Relaxed structures: CoNiGeSi

Shear strain was applied to CoNiGeSi between [001] and [100]. The strain is the decrease of the right angle between them, in hundredths of a radian. Indices refer to the conventional cell of the ordered crystal (Pmc21). Only the atoms relaxed in the strained cells.

CoNiGeSi (Pmc21), relaxed in PBE (CP2K):
{"group": "Pmc2_1", "cell": {"a": 3.32, "b": 5.865, "c": 5.275}, "sites": [["Co", "2b", 0.5, 0.4433, 0.4956], ["Ge", "2a", 0, 0.3336, 0.1881], ["Ni", "2a", 0, 0.0548, 0.5063], ["Si", "2b", 0.5, 0.1777, 0.81]]}

CoNiGeSi (Pmc21), +1.8% shear strain between [001] and [100], relaxed in LDA (GPAW):
{"group": "Pc", "cell": {"a": 3.227, "b": 5.732, "c": 5.185, "beta": 91.03}, "sites": [["Co", "2a", 0.4997, 0.4416, 0.0052], ["Ge", "2a", 0.9992, 0.3327, 0.3123], ["Ni", "2a", 0.0004, 0.0554, 0.9936], ["Si", "2a", 0.5006, 0.1779, 0.689]]}

CoNiGeSi (Pmc21), +1.8% shear strain between [001] and [100], relaxed in PBE (CP2K):
{"group": "Pc", "cell": {"a": 3.319, "b": 5.866, "c": 5.276, "beta": 91.03}, "sites": [["Co", "2a", 0.5001, 0.4433, 0.0044], ["Ge", "2a", 0.9995, 0.3335, 0.312], ["Ni", "2a", 0.0001, 0.0547, 0.9937], ["Si", "2a", 0.5002, 0.1778, 0.6899]]}

CoNiGeSi (Pmc21), +3.6% shear strain between [001] and [100], relaxed in LDA (GPAW):
{"group": "Pc", "cell": {"a": 3.228, "b": 5.732, "c": 5.186, "beta": 92.06}, "sites": [["Co", "2a", 0.4994, 0.4415, 0.005], ["Ge", "2a", 0.9984, 0.3324, 0.3124], ["Ni", "2a", 0.0008, 0.0554, 0.9937], ["Si", "2a", 0.5013, 0.1781, 0.6889]]}

CoNiGeSi (Pmc21), +3.6% shear strain between [001] and [100], relaxed in PBE (CP2K):
{"group": "Pc", "cell": {"a": 3.32, "b": 5.866, "c": 5.276, "beta": 92.06}, "sites": [["Co", "2a", 0.5003, 0.4432, 0.0042], ["Ge", "2a", 0.999, 0.3332, 0.3122], ["Ni", "2a", 0.0003, 0.0548, 0.9938], ["Si", "2a", 0.5004, 0.178, 0.6898]]}

CoNiGeSi (Pmc21), +5.4% shear strain between [001] and [100], relaxed in LDA (GPAW):
{"group": "Pc", "cell": {"a": 3.228, "b": 5.732, "c": 5.187, "beta": 93.09}, "sites": [["Co", "2a", 0.4991, 0.4414, 0.0047], ["Ge", "2a", 0.9975, 0.332, 0.3128], ["Ni", "2a", 0.0013, 0.0554, 0.994], ["Si", "2a", 0.5022, 0.1784, 0.6886]]}

CoNiGeSi (Pmc21), +5.4% shear strain between [001] and [100], relaxed in PBE (CP2K):
{"group": "Pc", "cell": {"a": 3.32, "b": 5.866, "c": 5.277, "beta": 93.09}, "sites": [["Co", "2a", 0.5003, 0.4431, 0.0039], ["Ge", "2a", 0.9984, 0.3329, 0.3125], ["Ni", "2a", 0.0005, 0.0548, 0.994], ["Si", "2a", 0.5008, 0.1783, 0.6895]]}
